Relaxed structures: CsNaPbF6

The amount of In in CsNaPbF6 was varied, by putting it in place of one Pb atom in cells of 54 and 36 atoms. In each cell the atoms and the lattice relaxed.

In substituting for Pb in CsNaPbF6 (P312), 16.7% In, spin-polarized, relaxed in r2SCAN:
{"group": "R32", "cell": {"a": 10.267, "c": 37.663}, "sites": [["Cs", "18f", 0.0012, 0.3303, 0.4173], ["F", "18f", 0.0769, 0.8847, 0.4697], ["F", "18f", 0.0773, 0.8858, 0.6353], ["F", "18f", 0.0778, 0.8861, 0.1352], ["F", "18f", 0.0799, 0.8877, 0.3023], ["F", "18f", 0.08, 0.888, 0.8023], ["F", "18f", 0.0808, 0.8882, 0.969], ["In", "3b", 0, 0, 0.5], ["Na", "9d", 0, 0.6667, 0], ["Na", "9e", 0, 0.666, 0.5], ["Pb", "3a", 0, 0, 0], ["Pb", "6c", 0, 0, 0.1664], ["Pb", "6c", 0, 0, 0.3334]]}

In substituting for Pb in CsNaPbF6 (P312), 16.7% In, spin-polarized, relaxed in PBEsol:
{"group": "R32", "cell": {"a": 10.356, "c": 37.006}, "sites": [["Cs", "18f", 0.0015, 0.3291, 0.4175], ["F", "18f", 0.077, 0.8851, 0.4693], ["F", "18f", 0.0776, 0.8868, 0.6347], ["F", "18f", 0.0792, 0.888, 0.1348], ["F", "18f", 0.081, 0.8895, 0.8016], ["F", "18f", 0.0813, 0.8893, 0.3018], ["F", "18f", 0.0821, 0.8898, 0.9684], ["In", "3b", 0, 0, 0.5], ["Na", "9d", 0, 0.6665, 0], ["Na", "9e", 0, 0.6657, 0.5], ["Pb", "3a", 0, 0, 0], ["Pb", "6c", 0, 0, 0.1666], ["Pb", "6c", 0, 0, 0.3334]]}

In substituting for Pb in CsNaPbF6 (P312), 16.7% In, spin-polarized, relaxed in HSE06:
{"group": "R32", "cell": {"a": 10.368, "c": 37.862}, "sites": [["Cs", "18f", 0.0008, 0.3318, 0.417], ["F", "18f", 0.0776, 0.8885, 0.6357], ["F", "18f", 0.0784, 0.8888, 0.4699], ["F", "18f", 0.0785, 0.8892, 0.8026], ["F", "18f", 0.0787, 0.8893, 0.1358], ["F", "18f", 0.0795, 0.8899, 0.3027], ["F", "18f", 0.0798, 0.8901, 0.9693], ["In", "3b", 0, 0, 0.5], ["Na", "9d", 0, 0.6668, 0], ["Na", "9e", 0, 0.6674, 0.5], ["Pb", "3a", 0, 0, 0], ["Pb", "6c", 0, 0, 0.1666], ["Pb", "6c", 0, 0, 0.3334]]}

In substituting for Pb in CsNaPbF6 (P312), 25% In, spin-polarized, relaxed in r2SCAN:
36
Lattice="5.9309 -0.0014 6.249 -2.9666 5.1356 6.249 -5.9307 -10.2722 0.0022" pbc="T T T"
F -4.674 -8.374 1.992
F -1.71 -3.251 1.953
In -2.96 -8.564 3.126
Na -5.931 -6.849 3.126
Pb -0.002 -3.424 3.125
Na -2.965 -1.713 3.125
F -1.247 -8.368 4.259
F -3.982 -7.175 4.261
F -6.634 -4.986 4.291
F -0.717 -4.99 4.29
F 1.706 -3.264 4.303
F -4.232 -3.249 4.29
F -1.005 -2.03 4.297
F -3.666 0.14 4.306
F 2.286 0.138 4.272
F -1.26 1.894 4.312
Cs -3.014 -5.163 6.247
Cs 0.04 0.007 6.229
Cs -0.001 -10.219 6.255
Cs -5.919 -0.04 6.27
F -1.964 -7.172 8.211
F -5.24 -5.01 8.243
F 0.695 -4.994 8.188
F -1.706 -3.253 8.176
F -4.909 -2.05 8.227
F 1.01 -2.033 8.193
F -2.253 0.153 8.197
F 3.662 0.151 8.21
F 1.257 1.892 8.217
F -1.969 3.114 8.21
Pb -0.004 -3.427 9.357
Na -2.966 -1.712 9.358
Pb 2.964 1.714 9.392
Na -0.002 3.421 9.391
F -1.012 -2.038 10.531
F 1.962 3.101 10.573

In substituting for Pb in CsNaPbF6 (P312), 25% In, spin-polarized, relaxed in PBEsol:
36
Lattice="5.9845 -0.0009 6.1372 -2.993 5.1823 6.1372 -5.9818 -10.3607 -0.0012" pbc="T T T"
F -4.712 -8.445 1.937
F -1.72 -3.295 1.898
In -2.984 -8.637 3.068
Na -5.987 -6.904 3.068
Pb 0 -3.453 3.068
Na -2.99 -1.727 3.068
F -1.259 -8.442 4.199
F -4.015 -7.237 4.198
F -6.702 -5.015 4.231
F -0.731 -5.023 4.232
F -4.275 -3.286 4.229
F 1.72 -3.309 4.244
F -0.997 -2.043 4.238
F 2.303 0.141 4.212
F -3.706 0.151 4.254
F -1.272 1.899 4.256
Cs 0.002 -10.289 6.142
Cs -3.054 -5.215 6.131
Cs 0.052 0.016 6.113
Cs -5.971 -0.05 6.161
F -1.996 -7.23 8.041
F 0.713 -5.028 8.017
F -1.715 -3.296 8.001
F 1.01 -2.047 8.02
F -2.258 0.167 8.03
F 3.702 0.165 8.044
F -1.999 3.147 8.042
F -5.284 -5.047 8.074
F -4.954 -2.063 8.062
F 1.272 1.898 8.058
Pb -0.002 -3.454 9.182
Na -2.988 -1.724 9.185
Pb 2.992 1.73 9.229
Na 0 3.451 9.226
F -1.006 -2.049 10.353
F 1.998 3.135 10.409

In substituting for Pb in CsNaPbF6 (P312), 25% In, spin-polarized, relaxed in HSE06:
36
Lattice="6.0643 0.0285 6.3001 -3.0074 5.2661 6.3001 -6.0179 -10.4233 -0.0909" pbc="T T T"
Cs -2.973 -5.277 0.046
F -1.678 -3.266 1.94
F -4.662 -8.301 2.242
In -2.665 -8.857 3.071
Na -6.228 -6.8 3.071
Pb 0.018 -3.457 3.116
Na -2.991 -1.72 3.116
F -4.145 -7.405 3.899
F -0.736 -5.022 4.237
F -4.314 -3.294 4.234
F -1.143 -8.44 4.348
F -6.777 -4.928 4.261
F 1.706 -3.323 4.299
F -0.996 -2.084 4.292
F -3.735 0.172 4.304
F 2.498 0.16 4.346
F -1.367 1.975 4.304
Cs -2.976 -5.082 6.24
Cs 0.098 0.043 6.186
Cs 5.992 -0.023 6.292
F -5.273 -5.117 8.093
F -2.059 -7.232 8.18
F 0.685 -4.945 8.228
F -1.671 -3.207 8.226
F -4.882 -2.148 8.186
F 1.063 -1.993 8.228
F -2.262 0.28 8.233
F 3.775 0.242 8.298
F 1.296 1.901 8.285
F -2.011 3.244 8.295
Pb 0.032 -3.357 9.386
Na -2.983 -1.641 9.395
Pb 2.995 1.776 9.446
Na 0.002 3.528 9.437
F -0.926 -1.948 10.547
F 2.014 3.175 10.606
